Tetragonal Mg4HfZr3Ni8 from first principles

This crystal was modelled from MgZrNi2 (Fm-3m) by rearranging the Mg and Zr atoms into a pattern of space group P4/mmm, then replacing 25% of the Zr by Hf in an ordered pattern.

How was it computed?
The geometry is from r2SCAN (VASP, 450 eV cutoff) under symmetry constraints. Values from the machine-learned potential PET-OMat-S follow a separate relaxation.

Computing times, on virtual CPUs of a shared Intel Xeon server
Method | k-points | One run
r2SCAN (VASP) | 7×7×7 | 4.1 min on 16 CPUs
PET-OMat-S | n/a | under 1 s on 1 CPU
One run is the wall time to compute the 16-atom cell from scratch, at fixed geometry with those k-points, plus any analysis of its bands, orbitals and charges, which differs between methods.

The properties listed below are for a state with no moment on Ni. The density of states is a broadened average over interpolated bands, and can be 20% or more from the value at the Fermi level itself.

Where are the atoms?
The crystal is tetragonal, I4/mmm (No. 139), with a = 8.866 Å, c = 6.090 Å. Its sites are Mg 8h (0.250, 0.250, 0); Hf 2b (0, 0, 1/2); Zr 4c (0, 1/2, 0), 2a (0, 0, 0); Ni 16n (0, 0.248, 0.252).

What does the calculation predict?
Formation energy (eV/atom): r2SCAN gives −0.254, PET-OMat-S gives −0.282
Volume per atom (Å³): r2SCAN gives 14.96, PET-OMat-S gives 15.26
Bulk modulus (GPa): PET-OMat-S gives 113
Density of states within 0.4 eV of E_F (states/eV per atom): r2SCAN gives 0.71

It has no band gap in r2SCAN.

What is known of its stability?
At 0 K, PET-OMat-S finds no imaginary vibration in a supercell of 32 atoms.